Relaxed structures: Pt3TeSSe4

A uniaxial stress strained a sheet of Pt3TeSSe4 along a shortest lattice vector. Positive strain is tensile. The atoms and the rest of the lattice relaxed, so that the only stress is the imposed one.

A sheet of Pt3TeSSe4, -0.8% uniaxial strain along a shortest lattice vector, relaxed in PBEsol (VASP):
9
Lattice="-1.8402 -9.6561 0 3.6805 0 0 0 0 15.7497" pbc="T T F"
Te 0 -5.369 6.332
Se 1.84 -2.08 6.644
Se 1.84 -8.619 6.683
Pt 1.84 -6.438 7.861
Pt 0 -3.218 7.861
Pt 1.84 -0.002 7.993
S 1.84 -4.315 8.967
Se 0 -7.469 9.252
Se 0 -1.115 9.281

A sheet of Pt3TeSSe4, +0.8% uniaxial strain along a shortest lattice vector, relaxed in PBEsol (VASP):
9
Lattice="-1.8699 -9.6138 0 3.7398 0 0 0 0 15.7497" pbc="T T F"
Te 0 -5.362 6.348
Se 1.87 -8.595 6.693
Se 1.87 -2.085 6.656
Pt 1.87 -6.409 7.861
Pt 0 -3.203 7.861
Pt 1.87 -0.001 7.991
S 1.87 -4.284 8.958
Se 0 -7.422 9.238
Se 0 -1.094 9.268

A sheet of Pt3TeSSe4, +1.6% uniaxial strain along a shortest lattice vector, relaxed in PBEsol (VASP):
9
Lattice="-1.8848 -9.5931 0 3.7695 0 0 0 0 15.7497" pbc="T T F"
Te 0 -5.358 6.356
Se 1.885 -8.583 6.699
Se 1.885 -2.087 6.662
Pt 1.885 -6.395 7.861
Pt 0 -3.196 7.861
Pt 1.885 0 7.99
S 1.885 -4.269 8.953
Se 0 -7.4 9.231
Se 0 -1.084 9.261

A sheet of Pt3TeSSe4, +1.6% uniaxial strain along a shortest lattice vector, other dimensions held, relaxed in PBEsol (VASP):
9
Lattice="-1.8848 -9.6346 0 3.7695 0 0 0 0 15.7497" pbc="T T F"
Te 0 -5.378 6.362
Se 1.885 -8.616 6.703
Se 1.885 -2.095 6.666
Pt 1.885 -6.423 7.861
Pt 0 -3.21 7.861
Pt 1.885 0 7.988
S 1.885 -4.29 8.949
Se 0 -7.436 9.227
Se 0 -1.09 9.256
